Computed properties of Sn3PtS3Se5 (P3m1)

The starting structure is that of SnSe2 (P-3m1), with 1/4 of the Sn replaced by Pt and 3/8 of the Se replaced by S in one ordered arrangement.

The geometry is from r2SCAN+rVV10 (VASP, 450 eV cutoff) under symmetry constraints. Single-point runs followed with the hybrid HSE06 (VASP) and the hybrid HSEsol (VASP). Values from rev-vdW-DF2 (VASP) follow a separate relaxation.

Computing times, on virtual CPUs of a shared Intel Xeon server
Method | k-points | One run
r2SCAN+rVV10 (VASP) | 9×9×1 | 3.4 min on 4 CPUs
rev-vdW-DF2 (VASP) | 9×9×1 | 3.1 min on 2 CPUs
MS2 (VASP) | 9×9×1 | 16 min on 1 CPU
v2-sregTM (VASP) | 9×9×1 | 3.9 min on 1 CPU
HSE06 (VASP) | 8×8×1 | 12 min on 16 CPUs
HSEsol (VASP) | 5×5×1 | 6.8 min on 16 CPUs
One run is the wall time to compute the 12-atom cell from scratch, at fixed geometry with those k-points, plus any analysis of its bands, orbitals and charges, which differs between methods. HSE06 (VASP) takes its exact exchange from every second k-point along each axis.

Spin-orbit coupling is left out of the properties listed below, though the crystal holds Pt. The formation energy's elemental references include the S8 molecule. HSEsol is HSE06's screened hybrid on PBEsol in place of PBE.

The crystal is trigonal (P3m1). Its primitive cell in fractional coordinates:
a, b, c = 3.737, 3.737, 23.682 Å; α, β, γ = 90°, 90°, 120°
S 0.6667 0.3333 0.1989
S 0.6667 0.3333 0.6818
S 0.3333 0.6667 0.5572
Se 0.3333 0.6667 0.0793
Se 0.6667 0.3333 0.4285
Se 0.3333 0.6667 0.3016
Se 0.6667 0.3333 0.9435
Se 0.3333 0.6667 0.8105
Sn 0 0 0.0115
Sn 0 0 0.4963
Sn 0 0 0.743
Pt 0 0 0.2478

Pt has 3 S at 2.45 and 3 Se at 2.51 Å.

Band gap (eV): r2SCAN+rVV10 gives 0.46, HSE06 gives 0.93, rev-vdW-DF2 gives 0.05, HSEsol gives 0.81
Formation energy (eV/atom): r2SCAN+rVV10 gives −0.463, rev-vdW-DF2 gives −0.386
Volume per atom (Å³): r2SCAN+rVV10 gives 23.86, rev-vdW-DF2 gives 23.62
Harmonic-mean electron mass (m_e): r2SCAN+rVV10 gives 0.494
Harmonic-mean hole mass (m_e): r2SCAN+rVV10 gives 1.16

In r2SCAN+rVV10 the valence edge is mainly Se p and S p; the conduction edge is mainly Sn s, Se p and S p.